Magnetic moments of Ho5Eu3MnGa3 (P63mc)

The starting structure is that of Ho8CoGa3 (P63mc), with the Ho on one of its sites replaced by Eu, and Co replaced by Mn.

VASP relaxed the atoms and the lattice in PBE+U, with PBE PAW potentials (Mn_pv, Ga_d, Eu, Ho_3), a 520 eV cutoff, Gaussian smearing of 0.1 eV, U = 6 eV on Eu f and 3×3×4 k-points along the computed cell's own vectors. The spins are collinear and spin–orbit coupling is left out, so no moment has an orbital part. An atom's moment is the part within a sphere round it, so the atoms' moments needn't add up to the cell's. In a test, such moments on V to Ni lay typically 0.2 to 0.4 μB from measured ordered moments. In a test, a search of spin orders like the one below ended with antiparallel spins for three in four known antiferromagnets, and with parallel ones for seven in eight ferromagnets.

Computing times, on virtual CPUs of a shared server
Method | k-points | Work | Runs | Total CPU time
PBE+U (VASP) | 3×3×4 | 1 cell of 24 atoms, relaxed | 9 | 66 h
A total includes any relaxation, mostly from another method's geometry, and further runs for band edges, spin states, other properties or references, whose cells and meshes can differ.

The 4f electrons of Ho are frozen in the core, as in Ho³⁺, so no computed moment includes theirs. By Hund's rules the free ion has 10 μB, from spin and orbit together, and a crystal's field can lower that. The PBE+U formation energy is against the pure elements, each relaxed by the same method, and has no fitted corrections. In a test on known compounds, such values lay typically 0.05 eV per atom from measured enthalpies, and over 0.18 in one case of ten. It doesn't show whether the crystal is stable against other compounds.

Property | Method and value
Net spin moment of the 24-atom cell, without the 4f electrons of Ho | PBE+U gives 40.18 μB
Formation energy | PBE+U gives −0.178 eV/atom
Volume | PBE+U gives 27.46 Å³ per atom

In PBE+U the state given has antiparallel spins that don't cancel, and no gap or one of under 0.1 eV. Its spins started with sizes of 4 μB on Mn and 7 μB on Eu. The crystal was first relaxed from a start with the spin of Eu opposed to those of the 3d metals, and two other patterns of signs were then tried at that geometry. The first state is the one given. The nearest other had parallel spins, with a net moment of 48.76 μB for this cell, and lay 61 meV per atom of Eu or Mn above it. An order that wasn't tried may lie lower. The relaxation kept the symmetry of the atoms and their starting spins. Any distortions of under 0.02 Å were then averaged out.

The crystal is hexagonal (P63mc). Its 24-atom cell in extended XYZ format, in Å:
24
Lattice="10.107 0 0 -5.0535 8.753 0 0 0 7.449" pbc="T T T"
Mn 5.054 2.918 7.369
Mn 0 5.835 3.644
Ga 5.054 5.933 3.225
Ga 7.665 1.41 3.225
Ga 2.442 1.41 3.225
Ga 0 2.82 6.95
Ga -2.611 7.343 6.95
Ga 2.611 7.343 6.95
Eu 5.054 0.57 5.24
Eu 3.02 4.092 5.24
Eu 7.087 4.092 5.24
Eu 0 8.183 1.516
Eu 2.033 4.661 1.516
Eu -2.033 4.661 1.516
Ho 5.054 5.796 0.149
Ho 7.546 1.479 0.149
Ho 2.561 1.479 0.149
Ho 0 2.957 3.873
Ho -2.493 7.274 3.873
Ho 2.493 7.274 3.873
Ho 5.054 2.918 2.545
Ho 0 5.835 6.269
Ho 0 0 5.489
Ho 0 0 1.764

Spin moments in μB, without the 4f electrons of Ho, in the same order of atoms:
PBE+U: −2.77 −2.77 −0.03 −0.03 −0.03 −0.03 −0.03 −0.03 6.80 6.80 6.80 6.80 6.80 6.80 0.14 0.14 0.14 0.14 0.14 0.14 0.23 0.23 0.05 0.05